SnGeS2 (P21/c)

SnGeS2 was derived from SnS (Pnma) by making a 2 + 2 superlattice of Sn and Ge (010) planes.

r2SCAN+rVV10: meta-GGA DFT (VASP), gave the structure
HSE06: hybrid DFT (VASP), at the r2SCAN+rVV10 geometry
rev-vdW-DF2: plane-wave DFT (VASP), relaxed for itself

Computing times, on virtual CPUs of a shared Intel Xeon server
Method | k-points | One run
r2SCAN+rVV10 (VASP) | 7×4×3 | 4.1 min on 16 CPUs
rev-vdW-DF2 (VASP) | 7×4×3 | 4.5 min on 6 CPUs
mTASK (VASP) | 7×4×3 | 21 min on 6 CPUs
revM06 (VASP) | 4×2×2 | 16 min on 16 CPUs
HSE06 (VASP) | 4×2×2 | 15 min on 16 CPUs
One run is the wall time to compute the 16-atom cell from scratch, at fixed geometry with those k-points, plus any analysis of its bands, orbitals and charges, which differs between methods.

The formation energy's elemental references include the S8 molecule.

Property | Method and value
Band gap (eV) | r2SCAN+rVV10 gives 1.26, HSE06 gives 1.52, rev-vdW-DF2 gives 1.02
Formation energy (eV/atom) | r2SCAN+rVV10 gives −0.442, rev-vdW-DF2 gives −0.494
Volume per atom (Å³) | r2SCAN+rVV10 gives 22.84, rev-vdW-DF2 gives 22.80
Harmonic-mean electron mass (m_e) | r2SCAN+rVV10 gives 0.336, rev-vdW-DF2 gives 0.279

In r2SCAN+rVV10 the gap is indirect; the valence edge is mainly S p and Sn s. revM06 typically makes a semiconductor's gap 1.3 eV too wide. The hybrid revM06 in the program VASP disagrees on the band gap, giving 2.98 eV.

data_SnGeS2
_symmetry_space_group_name_H-M 'P21/c'
_symmetry_Int_Tables_number 14
_cell_length_a 7.548
_cell_length_b 4.452
_cell_length_c 10.875
_cell_angle_alpha 90
_cell_angle_beta 90.92
_cell_angle_gamma 90
loop_
_atom_site_label
_atom_site_fract_x
_atom_site_fract_y
_atom_site_fract_z
S1 0.6135 0.4823 0.1529
S2 0.1327 0.5002 0.1496
Ge1 0.6241 0.3501 0.3703
Sn1 0.1334 0.3753 0.3878

Sn has 3 S at 2.63 to 2.65 Å; Ge has 3 S at 2.42 to 2.44 Å.